Computed properties of Sc2Te2ClI (P3m1)

This crystal was derived from Bi2Te2ClI (P3m1; itself made from BiTeCl by substitution) by replacing Bi by Sc.

How was it computed?
PBE+D3(BJ): plane-wave DFT (VASP), gave the structure
G0W0@PBEsol: many-body GW (VASP), at the PBE+D3(BJ) geometry
PET-OMAD-S+D3(BJ): machine-learned potential, relaxed for itself

Computing times, on virtual CPUs of a shared server
Method | k-points | One run
PBE+D3(BJ) (VASP) | 7×7×2 | not given
GLLB-SC (GPAW) | 7×7×2 | 4 min on 2 CPUs
G0W0@PBEsol (VASP) | 3×3×1 | not given
PET-OMAD-S+D3(BJ) | n/a | under 1 s on 1 CPU
One run is the wall time to compute the 6-atom cell from scratch, at fixed geometry with those k-points, plus any analysis of its bands, orbitals and charges, which differs between methods.

The G0W0@PBEsol k-mesh misses a band edge, which was reached by a step of 0.14 eV along the PBE+D3(BJ) bands. Spin-orbit coupling is left out of the properties listed below, though the crystal holds I and Te. The formation energy's elemental references include the I2 molecule.

Where are the atoms?
The crystal is trigonal (P3m1). Its primitive cell in fractional coordinates:
a, b, c = 3.979, 3.979, 12.933 Å; α, β, γ = 90°, 90°, 120°
Cl 0 0 0.0166
Te 0.6667 0.3333 0.2526
Te 0.3333 0.6667 0.7804
I 0 0 0.5078
Sc 0.3333 0.6667 0.1239
Sc 0.6667 0.3333 0.6549

What does the calculation predict?
Property | Method and value
Band gap (eV) | PBE+D3(BJ) gives 0.85, G0W0@PBEsol gives 1.89
Formation energy (eV/atom) | PBE+D3(BJ) gives −1.466, PET-OMAD-S+D3(BJ) gives −1.482
Volume per atom (Å³) | PBE+D3(BJ) gives 29.55, PET-OMAD-S+D3(BJ) gives 27.16
Bulk modulus (GPa) | PBE+D3(BJ) gives 25, PET-OMAD-S+D3(BJ) gives 30

In PBE+D3(BJ) the gap is indirect; the valence edge is mainly Te p, Sc d and I p; the conduction edge is mainly Sc d.

What is known of its stability?
At 0 K, PBE+D3(BJ) finds no imaginary vibration at the zone centre.